Pb2InO3F (P4/nmm)

Pb2InO3F was derived from Ba2InO3F (P4/nmm) by replacing Ba by Pb.

The geometry is from HSE06 (our DFT code, 420 eV cutoff) under symmetry constraints. Single-point runs followed with r2SCAN+rVV10 (VASP). Values from r2SCAN (our DFT code) and the machine-learned potential SevenNet-0 follow a separate relaxation.

Computing times, on virtual CPUs of a shared AMD EPYC server
Method | k-points | One run
HSE06 (our DFT code) | 6×6×2 | 70 s on 2 CPUs
r2SCAN (our DFT code) | 6×6×2 | 42 s on 1 CPU
r2SCAN+rVV10 (VASP) | 6×6×2 | not given
HISS (our DFT code) | 5×5×2 | 51 s on 2 CPUs
SevenNet-0 | n/a | under 1 s on 1 CPU
One run is the wall time to compute the 14-atom cell from scratch, at fixed geometry with those k-points, plus any analysis of its bands, orbitals and charges, which differs between methods. Semilocal runs correct the energies, forces and stresses of HISS (our DFT code) for a coarse k-mesh, and a single run's time leaves them out.

A machine-learned potential finds that this structure, once disturbed, distorts and gains at least 55 meV per atom. Spin-orbit coupling is left out of the properties listed below, though the crystal holds Pb.

The crystal is tetragonal, P4/nmm (No. 129, origin choice 1), with a = 4.146 Å, c = 13.189 Å. Its sites are O 2c (0, 1/2, 0.0756), 4f (0, 0, 0.2617); F 2c (0, 1/2, 0.4131); In 2c (0, 1/2, 0.2406); Pb 2c (1/2, 0, 0.0938), 2c (1/2, 0, 0.3719). In has 1 F at 2.27 and 5 O at 2.09 to 2.18 Å.

Property | HSE06 | r2SCAN | SevenNet-0 | r2SCAN+rVV10
Band gap (eV) | 2.96 | 2.18 | n/a | 2.13
Formation energy (eV/atom) | −1.403 | −1.621 | −1.461 | n/a
Volume per atom (Å³) | 16.20 | 16.13 | 16.83 | n/a
Harmonic-mean electron mass (m_e) | n/a | 0.528 | n/a | n/a
Harmonic-mean hole mass (m_e) | n/a | 0.81 | n/a | n/a
Highest TO phonon at Γ (cm⁻¹) | 638 | 646 | 589 | n/a

In HSE06 the gap is indirect.

At 0 K, HSE06 finds it unstable, with imaginary vibration at the zone centre (down to 133i cm⁻¹).